Relaxed structures: InAl5P6

One point defect at a time was put into InAl5P6: P vacancy (site 2 of 6); P vacancy (site 5 of 6); Al vacancy (site 1 of 5). The perfect cell has 48 atoms. Its lattice was held, and the atoms relaxed.

A neutral P vacancy (site 2 of 6) in InAl5P6 (P3m1), 48-atom cell, spin-polarized, relaxed in r2SCAN (VASP):
{"group": "P3m1", "cell": {"a": 7.818, "c": 19.317}, "sites": [["Al", "1a", 0, 0, 0.0164], ["Al", "1a", 0, 0, 0.6711], ["Al", "1c", "2/3", "1/3", 0.1609], ["Al", "1c", "2/3", "1/3", 0.5066], ["Al", "1c", "2/3", "1/3", 0.8346], ["Al", "3d", 0.0006, 0.5003, 0.6721], ["Al", "3d", 0.1648, 0.3296, 0.1553], ["Al", "3d", 0.1649, 0.3298, 0.8375], ["Al", "3d", 0.1672, 0.3344, 0.507], ["Al", "3d", 0.5, 0.0001, 0.9972], ["In", "1a", 0, 0, 0.3352], ["In", "3d", 0.0031, 0.5016, 0.3326], ["P", "1a", 0, 0, 0.4673], ["P", "1a", 0, 0, 0.7945], ["P", "1c", "2/3", "1/3", 0.2826], ["P", "1c", "2/3", "1/3", 0.631], ["P", "1c", "2/3", "1/3", 0.9571], ["P", "3d", 0.0003, 0.5002, 0.466], ["P", "3d", 0.0018, 0.5009, 0.796], ["P", "3d", 0.1628, 0.3256, 0.9617], ["P", "3d", 0.1647, 0.3294, 0.2781], ["P", "3d", 0.1669, 0.3337, 0.6307], ["P", "3d", 0.5012, 0.0025, 0.1197]]}

A neutral P vacancy (site 2 of 6) in InAl5P6 (P3m1), 48-atom cell, spin-polarized, relaxed in PBEsol (VASP):
{"group": "P3m1", "cell": {"a": 7.813, "c": 19.278}, "sites": [["Al", "1a", 0, 0, 0.0198], ["Al", "1a", 0, 0, 0.6707], ["Al", "1c", "2/3", "1/3", 0.1608], ["Al", "1c", "2/3", "1/3", 0.5061], ["Al", "1c", "2/3", "1/3", 0.8345], ["Al", "3d", 0.0001, 0.5, 0.9971], ["Al", "3d", 0.0007, 0.5004, 0.6722], ["Al", "3d", 0.1631, 0.3261, 0.1544], ["Al", "3d", 0.1645, 0.3291, 0.838], ["Al", "3d", 0.1674, 0.3349, 0.5065], ["In", "1a", 0, 0, 0.3355], ["In", "3d", 0.0036, 0.5018, 0.3321], ["P", "1a", 0, 0, 0.4672], ["P", "1a", 0, 0, 0.7944], ["P", "1c", "2/3", "1/3", 0.2828], ["P", "1c", "2/3", "1/3", 0.631], ["P", "1c", "2/3", "1/3", 0.9572], ["P", "3d", 0.0003, 0.5002, 0.4652], ["P", "3d", 0.0024, 0.5012, 0.7965], ["P", "3d", 0.1616, 0.3233, 0.9627], ["P", "3d", 0.1643, 0.3286, 0.2777], ["P", "3d", 0.167, 0.334, 0.6306], ["P", "3d", 0.5011, 0.0021, 0.1199]]}

A neutral P vacancy (site 5 of 6) in InAl5P6 (P3m1), 48-atom cell, spin-polarized, relaxed in r2SCAN (VASP):
{"group": "P3m1", "cell": {"a": 7.818, "c": 19.317}, "sites": [["Al", "1a", 0, 0, 0.1597], ["Al", "1a", 0, 0, 0.5076], ["Al", "1a", 0, 0, 0.8534], ["Al", "1b", "1/3", "2/3", 0.6712], ["Al", "1b", "1/3", "2/3", 0.9974], ["Al", "3d", 0.3298, 0.1649, 0.6741], ["Al", "3d", 0.3303, 0.1652, 0.9926], ["Al", "3d", 0.5001, 0.0001, 0.8338], ["Al", "3d", 0.5003, 0.0007, 0.5086], ["Al", "3d", 0.5006, 0.0012, 0.1579], ["In", "1b", "1/3", "2/3", 0.3346], ["In", "3d", 0.3343, 0.1672, 0.3349], ["P", "1a", 0, 0, 0.2821], ["P", "1a", 0, 0, 0.6311], ["P", "1b", "1/3", "2/3", 0.1199], ["P", "1b", "1/3", "2/3", 0.4682], ["P", "1b", "1/3", "2/3", 0.7938], ["P", "3d", 0.0023, 0.5011, 0.9562], ["P", "3d", 0.3254, 0.1627, 0.7984], ["P", "3d", 0.3304, 0.1652, 0.1168], ["P", "3d", 0.3337, 0.1669, 0.4677], ["P", "3d", 0.5001, 0.0003, 0.2808], ["P", "3d", 0.5009, 0.0019, 0.6326]]}

A neutral P vacancy (site 5 of 6) in InAl5P6 (P3m1), 48-atom cell, spin-polarized, relaxed in PBEsol (VASP):
{"group": "P3m1", "cell": {"a": 7.813, "c": 19.278}, "sites": [["Al", "1a", 0, 0, 0.16], ["Al", "1a", 0, 0, 0.5071], ["Al", "1a", 0, 0, 0.8568], ["Al", "1b", "1/3", "2/3", 0.6709], ["Al", "1b", "1/3", "2/3", 0.9972], ["Al", "3d", 0.3272, 0.1636, 0.9916], ["Al", "3d", 0.329, 0.1645, 0.6745], ["Al", "3d", 0.5002, 0.0003, 0.8335], ["Al", "3d", 0.5004, 0.0008, 0.5087], ["Al", "3d", 0.5008, 0.0017, 0.1574], ["In", "1b", "1/3", "2/3", 0.3346], ["In", "3d", 0.3348, 0.1674, 0.3349], ["P", "1a", 0, 0, 0.2827], ["P", "1a", 0, 0, 0.6308], ["P", "1b", "1/3", "2/3", 0.12], ["P", "1b", "1/3", "2/3", 0.468], ["P", "1b", "1/3", "2/3", 0.7937], ["P", "3d", 0.002, 0.501, 0.9562], ["P", "3d", 0.3231, 0.1615, 0.7993], ["P", "3d", 0.3298, 0.1649, 0.1162], ["P", "3d", 0.334, 0.167, 0.4674], ["P", "3d", 0.5001, 0.0002, 0.2809], ["P", "3d", 0.5012, 0.0025, 0.633]]}

A neutral Al vacancy (site 1 of 5) in InAl5P6 (P3m1), 48-atom cell, spin-polarized, relaxed in r2SCAN (VASP):
{"group": "P3m1", "cell": {"a": 7.818, "c": 19.317}, "sites": [["Al", "1a", 0, 0, 0.5087], ["Al", "1a", 0, 0, 0.8361], ["Al", "1b", "1/3", "2/3", 0.67], ["Al", "1b", "1/3", "2/3", 0.9974], ["Al", "3d", 0.0009, 0.5004, 0.8338], ["Al", "3d", 0.0048, 0.5024, 0.164], ["Al", "3d", 0.3333, 0.1666, 0.6713], ["Al", "3d", 0.3373, 0.1687, 0.998], ["Al", "3d", 0.5006, 0.0011, 0.5072], ["In", "1b", "1/3", "2/3", 0.3374], ["In", "3d", 0.3133, 0.1566, 0.3349], ["P", "1a", 0, 0, 0.2649], ["P", "1a", 0, 0, 0.6314], ["P", "1a", 0, 0, 0.9602], ["P", "1b", "1/3", "2/3", 0.1211], ["P", "1b", "1/3", "2/3", 0.4689], ["P", "1b", "1/3", "2/3", 0.7929], ["P", "3d", 0.0014, 0.5007, 0.9565], ["P", "3d", 0.3316, 0.1658, 0.4674], ["P", "3d", 0.3326, 0.1663, 0.7944], ["P", "3d", 0.3591, 0.1795, 0.12], ["P", "3d", 0.5004, 0.0008, 0.6304], ["P", "3d", 0.5013, 0.0026, 0.2857]]}

A neutral Al vacancy (site 1 of 5) in InAl5P6 (P3m1), 48-atom cell, spin-polarized, relaxed in PBEsol (VASP) (doubtful):
{"group": "P3m1", "cell": {"a": 7.813, "c": 19.278}, "sites": [["Al", "1b", "1/3", "2/3", 0.5086], ["Al", "1b", "1/3", "2/3", 0.8359], ["Al", "1c", "2/3", "1/3", 0.6698], ["Al", "1c", "2/3", "1/3", 0.998], ["Al", "3d", 0.1656, 0.3312, 0.9999], ["Al", "3d", 0.1664, 0.3329, 0.6711], ["Al", "3d", 0.3322, 0.1661, 0.5062], ["Al", "3d", 0.334, 0.167, 0.8346], ["Al", "3d", 0.336, 0.168, 0.1629], ["In", "1c", "2/3", "1/3", 0.3366], ["In", "3d", 0.1777, 0.3555, 0.3338], ["P", "1b", "1/3", "2/3", 0.2604], ["P", "1b", "1/3", "2/3", 0.6315], ["P", "1b", "1/3", "2/3", 0.9598], ["P", "1c", "2/3", "1/3", 0.1216], ["P", "1c", "2/3", "1/3", 0.468], ["P", "1c", "2/3", "1/3", 0.7934], ["P", "3d", 0.1622, 0.3243, 0.1228], ["P", "3d", 0.1668, 0.3336, 0.7946], ["P", "3d", 0.168, 0.3359, 0.4662], ["P", "3d", 0.3302, 0.1651, 0.2854], ["P", "3d", 0.3325, 0.1662, 0.6298], ["P", "3d", 0.3338, 0.1669, 0.9579]]}
